Relaxed structures: CoPtAl6

In CoPtAl6, a fraction x of the Pt atoms was replaced by Ir. Every composition used one cell of 16 atoms with 2 of these sites, and the atoms and the lattice relaxed.

CoPtAl6 (Cm), spin-polarized, relaxed in PBEsol (VASP):
{"group": "Cm", "cell": {"a": 4.871, "b": 2.827, "c": 17.464, "beta": 95.31}, "sites": [["Al", "2a", 0.0042, 0, 0.0125], ["Al", "2a", 0.1274, 0.5, 0.8804], ["Al", "2a", 0.2488, 0, 0.7465], ["Al", "2a", 0.3714, 0.5, 0.6139], ["Al", "2a", 0.3811, 0, 0.1462], ["Al", "2a", 0.495, 0, 0.4827], ["Co", "2a", 0.2491, 0.5, 0.2485], ["Pt", "2a", 0.123, 0, 0.3693]]}

CoIrAl6 (Cm), spin-polarized, relaxed in PBEsol (VASP):
{"group": "Cm", "cell": {"a": 4.839, "b": 2.797, "c": 17.494, "beta": 95.28}, "sites": [["Al", "2a", 0.006, 0.5, 0.5183], ["Al", "2a", 0.1181, 0.5, 0.8539], ["Al", "2a", 0.1285, 0, 0.3866], ["Al", "2a", 0.2516, 0.5, 0.254], ["Al", "2a", 0.3728, 0, 0.1195], ["Al", "2a", 0.4958, 0.5, 0.9871], ["Co", "2a", 0.2497, 0, 0.7484], ["Ir", "2a", 0.3775, 0.5, 0.6322]]}
